SmHfSi (I4/mmm)

The starting structure is that of SmScSi (I4/mmm), with Sc replaced by Hf.

Method
Structure relaxed by PBE in a DFT program. Also run on that structure: r2SCAN. Relaxed separately: the machine-learned potential MACE-MPA-0.

Computing times, on virtual CPUs of a shared Intel Xeon (Granite Rapids) server
Method | k-points | One run
PBE | 9×9×9 | 1.9 min on 4 CPUs
r2SCAN | 9×9×9 | 3.1 min on 4 CPUs
MACE-MPA-0 | n/a | under 1 s on 1 CPU
One run is the wall time to compute the 6-atom cell from scratch, at fixed geometry with those k-points, plus any analysis of its bands, orbitals and charges, which differs between methods.

The density of states is a broadened average over interpolated bands, and can be 20% or more from the value at the Fermi level itself. PBE: Without U the 4f levels lie too near the Fermi level. r2SCAN: Without U the 4f levels lie too near the Fermi level. Bulk SmHfSi was computed with parallel spins. At its relaxed geometry under PBE, the lower of two antiparallel starts ends about 25 meV per magnetic atom higher, and no other order was tried.

Structure
The crystal is tetragonal (I4/mmm). Its primitive cell in POSCAR format:
SmHfSi
1.0
0 -4.2126 0
-4.2126 0 0
2.1063 -2.1063 -8.0736
Si Sm Hf
2 2 2
Direct
0.8822 0.1178 0.2357
0.1178 0.8822 0.7643
0.3209 0.6791 0.3582
0.6791 0.3209 0.6418
0.5 0 0
0 0.5 0

Stability
At 0 K, MACE-MPA-0 finds no imaginary vibration in a supercell of 24 atoms.

Properties
Property | PBE | MACE-MPA-0 | r2SCAN
Formation energy (eV/atom) | −0.490 | −0.592 | n/a
Spin moment per atom (μB) | 2.09 | n/a | 2.25
Volume per atom (Å³) | 23.88 | 23.12 | n/a
Bulk modulus (GPa) | n/a | 75 | n/a
Density of states at E_F (states/eV per atom) | 3.08 | n/a | 1.68

It has no band gap in PBE, and the states at the Fermi level are mainly Sm f.